Ta2Ti2S5Se3 (Pm)

This crystal was built from Ta2Mo2S5Se3 (Pm; itself made from MoS2 by substitution) by replacing Mo by Ti.

The geometry is from PBE+D3(BJ) (VASP, 450 eV cutoff) under symmetry constraints.

Computing times, on virtual CPUs of a shared server
Method | k-points | One run
PBE+D3(BJ) (VASP) | 6×10×3 | 1.8 min on 8 CPUs
One run is the wall time to compute the 12-atom cell from scratch, at fixed geometry with those k-points, plus any analysis of its bands, orbitals and charges, which differs between methods.

The density of states is a broadened average over interpolated bands, and can be 20% or more from the value at the Fermi level itself. The orbitals' densities at the program's own Fermi level add up to more than the PBE+D3(BJ) density of states. Two such values in three are over 10% too low, and some by half. The formation energy's elemental references include the S8 molecule.

The crystal is monoclinic (Pm). Its primitive cell in extended XYZ format, in Å:
12
Lattice="5.8155 0 0.0726 0 3.3453 0 0.0894 0 12.0917" pbc="T T T"
S 1.04 1.673 4.44
S 4.876 1.673 10.775
S 1.052 1.673 1.38
S 1.945 0 10.74
S 3.928 0 1.465
Se 4.901 1.673 7.58
Se 1.951 0 7.547
Se 3.92 0 4.647
Ti 1 1.673 9.266
Ti 1.976 0 2.91
Ta 4.966 1.673 2.95
Ta 3.872 0 9.284

Property | PBE+D3(BJ)
Formation energy (eV/atom) | −1.081
Volume per atom (Å³) | 19.60
Density of states within 0.4 eV of E_F (states/eV per atom) | 0.58

It has no band gap in PBE+D3(BJ), and the states at the Fermi level are mainly Ti d and Ta d.